Relaxed structures: Ba2FeTaO6

In Ba2FeTaO6 at 12 GPa, every Fe atom was replaced by Al, Ti or Co. Each began in the structure of Ba2FeTaO6, and the atoms and the lattice relaxed at 12 GPa within its symmetry.

Ba2AlTaO6 (P4/mmm), at 12 GPa, relaxed in PBEsol (VASP):
{"group": "P4/mmm", "cell": {"a": 3.924, "c": 7.767}, "sites": [["Al", "1b", 0, 0, 0.5], ["Ba", "2h", 0.5, 0.5, 0.2739], ["O", "2e", 0, 0.5, 0.5], ["O", "2f", 0, 0.5, 0], ["O", "2g", 0, 0, 0.2509], ["Ta", "1a", 0, 0, 0]]}

Ba2TiTaO6 (P4/mmm), at 12 GPa, relaxed in PBEsol (VASP):
{"group": "P4/mmm", "cell": {"a": 3.955, "c": 7.899}, "sites": [["Ba", "2h", 0.5, 0.5, 0.2627], ["O", "2e", 0, 0.5, 0.5], ["O", "2f", 0, 0.5, 0], ["O", "2g", 0, 0, 0.2503], ["Ta", "1a", 0, 0, 0], ["Ti", "1b", 0, 0, 0.5]]}

Ba2CoTaO6 (P4/mmm), at 12 GPa, spin-polarized, relaxed in PBEsol (VASP):
{"group": "P4/mmm", "cell": {"a": 3.933, "c": 7.703}, "sites": [["Ba", "2h", 0.5, 0.5, 0.275], ["Co", "1b", 0, 0, 0.5], ["O", "2e", 0, 0.5, 0.5], ["O", "2f", 0, 0.5, 0], ["O", "2g", 0, 0, 0.2519], ["Ta", "1a", 0, 0, 0]]}
